Crystal record: WGeSi (Fdd2)

This crystal was modelled from TiGeSi (Fdd2; itself made from TiSi2 by substitution) by replacing Ti by W.

r2SCAN: meta-GGA DFT (our DFT code), gave the structure
PBEsol: plane-wave DFT (our DFT code), relaxed for itself

Computing times, on virtual CPUs of a shared Intel Xeon (Granite Rapids) server
Method | k-points | One run
r2SCAN (our DFT code) | 9×9×9 | 3.7 min on 1 CPU
r2SCAN (VASP) | 9×9×9 | not given
PBEsol (our DFT code) | 9×9×9 | 2.2 min on 1 CPU
SCAN (VASP) | 9×9×9 | not given
One run is the wall time to compute the 6-atom cell from scratch, at fixed geometry with those k-points, plus any analysis of its bands, orbitals and charges, which differs between methods.

The plasma energy is the unscreened one, from the bands' slopes on the Fermi surface, which was sampled on a fine grid of its own, and not on the k-mesh. It is not the plasmon's energy, which is shifted by transitions between bands. Among metals that have been measured, Drude fits to optical data mostly come within 10% of such values for simple and noble metals. They are up to about 40% lower for transition metals and their compounds, and lower still for strongly correlated ones. The mean over directions is a root mean square. Spin-orbit coupling can matter with W: in tests on metals with 5d elements, it lowered the plasma energy by 5% typically and 17% at most. The product ρλ of resistivity and mean free path follows from the Fermi surface alone, which was sampled on a fine grid of its own, and not on the k-mesh. It assumes one mean free path λ for all electrons, and gives neither ρ nor λ by itself. The smaller it is, the less resistivity a thin film's or wire's surfaces add. As a guide to real films it is rough: among metals that have been measured, fits to resistivity against thickness match it for some, and are larger for most, at times tenfold. The mean over directions is a harmonic one. Spin-orbit coupling can matter with W: in tests on W and Pt, it raised ρλ by 10 to 25%.

data_WGeSi
_symmetry_space_group_name_H-M 'Fdd2'
_symmetry_Int_Tables_number 43
_cell_length_a 4.662
_cell_length_b 9.046
_cell_length_c 8.088
_cell_angle_alpha 90
_cell_angle_beta 90
_cell_angle_gamma 90
loop_
_atom_site_label
_atom_site_fract_x
_atom_site_fract_y
_atom_site_fract_z
Si1 0 0 0.0845
W1 0 0 0.7526
Ge1 0 0 0.4129

Property | Method and value
Formation energy (eV/atom) | r2SCAN gives 0.087, PBEsol gives −0.080
Volume per atom (Å³) | r2SCAN gives 14.21, PBEsol gives 14.14
Drude plasma energy (mean over directions), in eV | r2SCAN gives 3.35, PBEsol gives 3.48
Resistivity times mean free path, ρλ (mean over directions), in 10⁻¹⁶ Ω m² | r2SCAN gives 20.5, PBEsol gives 18.6

It has no band gap in r2SCAN, and the states at the Fermi level are mainly W d.

At 0 K, PBEsol finds an imaginary vibration in a supercell of 162 atoms, which may only come from too few k-points. In r2SCAN it is unstable against its elements.